Relaxed structures: Mn2CoAuAl4

In Mn2CoAuAl4, a fraction x of the Au atoms was replaced by Cu. Every composition used one cell of 16 atoms with 2 of these sites, and the atoms and the lattice relaxed.

Mn2CoAuAl4 (Pmmm), spin-polarized, relaxed in PBEsol (VASP):
{"group": "Pmmm", "cell": {"a": 2.863, "b": 5.66, "c": 6.46}, "sites": [["Al", "4u", 0, 0.233, 0.2465], ["Au", "1h", 0.5, 0.5, 0.5], ["Co", "1d", 0.5, 0, 0.5], ["Mn", "1b", 0.5, 0, 0], ["Mn", "1f", 0.5, 0.5, 0]]}

Mn2CoCuAl4 (Pmmm), spin-polarized, relaxed in PBEsol (VASP):
{"group": "Pmmm", "cell": {"a": 2.794, "b": 5.573, "c": 6.325}, "sites": [["Al", "4u", 0, 0.2427, 0.2577], ["Co", "1d", 0.5, 0, 0.5], ["Cu", "1h", 0.5, 0.5, 0.5], ["Mn", "1b", 0.5, 0, 0], ["Mn", "1f", 0.5, 0.5, 0]]}
